Relaxed structures: Pt4Ag5

One point defect at a time was put into Pt4Ag5: Pt-on-Ag antisite (next to 6 Ag and 6 Pt); Pt vacancy; Ag-on-Pt antisite. The perfect cell has 27 atoms. Its lattice was held, and the atoms relaxed.

A neutral Pt-on-Ag antisite (next to 6 Ag and 6 Pt) in Pt4Ag5 (I4/mmm), 27-atom cell, relaxed in r2SCAN:
{"group": "Fmm2", "cell": {"a": 11.942, "b": 12.132, "c": 12.132}, "sites": [["Ag", "4a", 0, 0, 0.668], ["Ag", "4a", 0, 0, 0.9998], ["Ag", "8c", 0, 0.1668, 0.5006], ["Ag", "8d", 0.165, 0, 0.4996], ["Ag", "8d", 0.1662, 0, 0.8332], ["Ag", "8d", 0.1689, 0, 0.1657], ["Ag", "16e", 0.1671, 0.1675, 0.9996], ["Pt", "4a", 0, 0, 0.3288], ["Pt", "8c", 0, 0.1687, 0.1707], ["Pt", "8c", 0, 0.17, 0.8302], ["Pt", "16e", 0.1653, 0.1682, 0.3297], ["Pt", "16e", 0.166, 0.1716, 0.6715]]}

A neutral Pt-on-Ag antisite (next to 6 Ag and 6 Pt) in Pt4Ag5 (I4/mmm), 27-atom cell, relaxed in PBEsol:
{"group": "Fmm2", "cell": {"a": 11.835, "b": 12.013, "c": 12.013}, "sites": [["Ag", "4a", 0, 0, 0.6679], ["Ag", "4a", 0, 0, 0.9997], ["Ag", "8c", 0, 0.1667, 0.5005], ["Ag", "8d", 0.1652, 0, 0.4998], ["Ag", "8d", 0.1664, 0, 0.8333], ["Ag", "8d", 0.1686, 0, 0.1657], ["Ag", "16e", 0.167, 0.1674, 0.9997], ["Pt", "4a", 0, 0, 0.3293], ["Pt", "8c", 0, 0.1683, 0.1704], ["Pt", "8c", 0, 0.1696, 0.8306], ["Pt", "16e", 0.1654, 0.1681, 0.33], ["Pt", "16e", 0.166, 0.171, 0.6709]]}

A neutral Pt vacancy in Pt4Ag5 (I4/mmm), 27-atom cell, relaxed in r2SCAN:
{"group": "Imm2", "cell": {"a": 8.579, "b": 11.942, "c": 8.579}, "sites": [["Ag", "2a", 0, 0, 0.005], ["Ag", "4c", 0.1686, 0.5, 0.8317], ["Ag", "4c", 0.1752, 0.5, 0.1638], ["Ag", "4d", 0, 0.3335, 0.9995], ["Ag", "8e", 0.1648, 0.1651, 0.8307], ["Ag", "8e", 0.1667, 0.1665, 0.1683], ["Pt", "2a", 0, 0, 0.3623], ["Pt", "4c", 0.1608, 0.5, 0.4972], ["Pt", "4d", 0, 0.3325, 0.6577], ["Pt", "4d", 0, 0.3352, 0.3379], ["Pt", "8e", 0.1577, 0.167, 0.5004]]}

A neutral Pt vacancy in Pt4Ag5 (I4/mmm), 27-atom cell, relaxed in PBEsol:
{"group": "Imm2", "cell": {"a": 8.495, "b": 11.835, "c": 8.495}, "sites": [["Ag", "2a", 0, 0, 0.0045], ["Ag", "4c", 0.1683, 0.5, 0.832], ["Ag", "4c", 0.1741, 0.5, 0.1644], ["Ag", "4d", 0, 0.3334, 0.9994], ["Ag", "8e", 0.1649, 0.165, 0.8309], ["Ag", "8e", 0.1668, 0.1667, 0.168], ["Pt", "2a", 0, 0, 0.3569], ["Pt", "4c", 0.1611, 0.5, 0.4978], ["Pt", "4d", 0, 0.3321, 0.6586], ["Pt", "4d", 0, 0.3349, 0.3377], ["Pt", "8e", 0.1582, 0.1663, 0.5008]]}

A neutral Ag-on-Pt antisite in Pt4Ag5 (I4/mmm), 27-atom cell, relaxed in r2SCAN:
{"group": "Imm2", "cell": {"a": 8.579, "b": 11.942, "c": 8.579}, "sites": [["Ag", "2a", 0, 0, 0.0049], ["Ag", "2a", 0, 0, 0.6705], ["Ag", "4c", 0.1677, 0.5, 0.8314], ["Ag", "4c", 0.1677, 0.5, 0.166], ["Ag", "4d", 0, 0.3336, 0.9994], ["Ag", "8e", 0.1674, 0.1669, 0.167], ["Ag", "8e", 0.1678, 0.1677, 0.8332], ["Pt", "2a", 0, 0, 0.3428], ["Pt", "4c", 0.1596, 0.5, 0.4982], ["Pt", "4d", 0, 0.3321, 0.6583], ["Pt", "4d", 0, 0.3336, 0.3394], ["Pt", "8e", 0.16, 0.1666, 0.4989]]}

A neutral Ag-on-Pt antisite in Pt4Ag5 (I4/mmm), 27-atom cell, relaxed in PBEsol:
{"group": "Imm2", "cell": {"a": 8.495, "b": 11.835, "c": 8.495}, "sites": [["Ag", "2a", 0, 0, 0.0042], ["Ag", "2a", 0, 0, 0.6701], ["Ag", "4c", 0.1675, 0.5, 0.8318], ["Ag", "4c", 0.1675, 0.5, 0.166], ["Ag", "4d", 0, 0.3336, 0.9995], ["Ag", "8e", 0.1672, 0.1669, 0.1669], ["Ag", "8e", 0.1676, 0.1675, 0.8332], ["Pt", "2a", 0, 0, 0.3415], ["Pt", "4c", 0.1602, 0.5, 0.4985], ["Pt", "4d", 0, 0.3323, 0.6592], ["Pt", "4d", 0, 0.3336, 0.3389], ["Pt", "8e", 0.1606, 0.1667, 0.499]]}
